Tetragonal CdTiN2 from first principles

This crystal was built from ZnTiN2 (I-42d) by replacing Zn by Cd.

The geometry is from PBEsol (Quantum ESPRESSO, 45 Ry cutoff) under symmetry constraints. Single-point runs followed with the hybrid HSE06 (VASP). Values from the machine-learned potential MACE-MPA-0 follow a separate relaxation.

Computing times, on virtual CPUs of a shared Intel Xeon server
Method | k-points | One run
PBEsol (Quantum ESPRESSO) | 8×8×8 | 3.3 min on 4 CPUs
r2SCAN (VASP) | 8×8×8 | not given
MS1 (VASP) | 8×8×8 | not given
DD-RSH-CAM (VASP) | 5×5×5 | not given
HSE06 (VASP) | 4×4×4 | not given
MACE-MPA-0 | n/a | under 1 s on 1 CPU
One run is the wall time to compute the 8-atom cell from scratch, at fixed geometry with those k-points, plus any analysis of its bands, orbitals and charges, which differs between methods. One run of DD-RSH-CAM (VASP) leaves out the run for its permittivity. Semilocal runs correct the energies, forces and stresses of HSE06 (VASP) for a coarse k-mesh, and a single run's time leaves them out.

The HSE06 k-mesh is coarse, which can put its gap about 0.05 eV off. A review of the runs doubts the harmonic-mean electron mass from MS1 (VASP), as the result may have an error that comes from the set-up or the analysis.

The crystal is tetragonal (I-42d). Its primitive cell in POSCAR format:
CdTiN2
1.0
-2.4387 2.4387 4.5957
2.4387 -2.4387 4.5957
2.4387 2.4387 -4.5957
N Ti Cd
4 2 2
Direct
0.5663 0.625 0.4413
0.375 0.8163 0.9413
0.1837 0.125 0.5587
0.875 0.4337 0.0587
0.25 0.75 0.5
0.5 0.5 0
0.75 0.25 0.5
0 0 0

Ti has 4 N at 1.92 Å; Cd has 4 N at 2.25 Å.

At 0 K, PBEsol finds no imaginary vibration at the zone centre.

Band gap (eV): PBEsol gives 1.77, HSE06 gives 2.81
Formation energy (eV/atom): PBEsol gives −0.765, MACE-MPA-0 gives −0.702
Volume per atom (Å³): PBEsol gives 13.67, MACE-MPA-0 gives 14.11
Bulk modulus (GPa): PBEsol gives 150, MACE-MPA-0 gives 141
Harmonic-mean electron mass (m_e): PBEsol gives 0.664, HSE06 gives 0.632
Harmonic-mean hole mass (m_e): PBEsol gives 0.90, HSE06 gives 0.91

In PBEsol the gap is indirect; the valence edge is mainly N p; the conduction edge is mainly Ti d. Local-orbital PBEsol in the program SIESTA disagrees on the formation energy, giving −0.978 eV/atom.